Computed properties of MgZn3Cd2S2Se4 (Cm)

This crystal was built from MgZn5S2Se4 (Cm; itself made from ZnSe by substitution) by replacing 40% of the Zn by Cd in an ordered pattern.

Method
We optimised the atoms and lattice with plane-wave HSE06 in VASP, keeping the symmetry. For comparison we relaxed it with r2SCAN (VASP).

Computing times, on virtual CPUs of a shared Intel Xeon server
Method | k-points | One run
HSE06 (VASP) | 3×2×3 | 5.8 min on 16 CPUs
r2SCAN (VASP) | 7×4×7 | 4.6 min on 16 CPUs
One run is the wall time to compute the 12-atom cell from scratch, at fixed geometry with those k-points, plus any analysis of its bands, orbitals and charges, which differs between methods. Semilocal runs correct the energies, forces and stresses of HSE06 (VASP) for a coarse k-mesh, and a single run's time leaves them out.

The formation energy's elemental references include the S8 molecule. The HSE06 k-mesh is coarse, which can put its gap about 0.1 eV off.

Properties
Method | Band gap (eV) | Formation energy (eV/atom) | Volume per atom (Å³)
HSE06 | 2.19 | −0.928 | 24.30
r2SCAN | 1.67 | −0.942 | 24.07

In HSE06 the gap is direct; the valence edge is mainly Se p. Local-orbital PBEsol in the program GPAW disagrees on the band gap, giving 1.01 eV. PBEsol in the program VASP disagrees on the band gap, giving 1.08 eV.

Stability
At 0 K, the machine-learned potential PET-OMAD-S finds no imaginary vibration in a supercell of 48 atoms. Its HSE06 energy of mixing from MgZn5S2Se4 and MgCd5S2Se4 in the Cm structure is +10 meV/atom.

Structure
{"space_group": "Cm (No. 8)", "abc_angstrom": [21.403, 4.073, 6.691], "angles": [90, 90.11, 90], "sites": [["Mg", "2a", 0.2264, 0, 0.5101], ["S", "2a", 0.7729, 0, 0.3665], ["S", "2a", 0.2298, 0, 0.8823], ["Cd", "2a", 0.1152, 0, 0.9958], ["Zn", "2a", 0.5561, 0, 0.495], ["Zn", "2a", 0.7754, 0, 0.0111], ["Zn", "2a", 0.4423, 0, 0.9938], ["Cd", "2a", 0.8853, 0, 0.4943], ["Se", "2a", 0.1123, 0, 0.3912], ["Se", "2a", 0.5496, 0, 0.8608], ["Se", "2a", 0.4496, 0, 0.3593], ["Se", "2a", 0.885, 0, 0.89]]}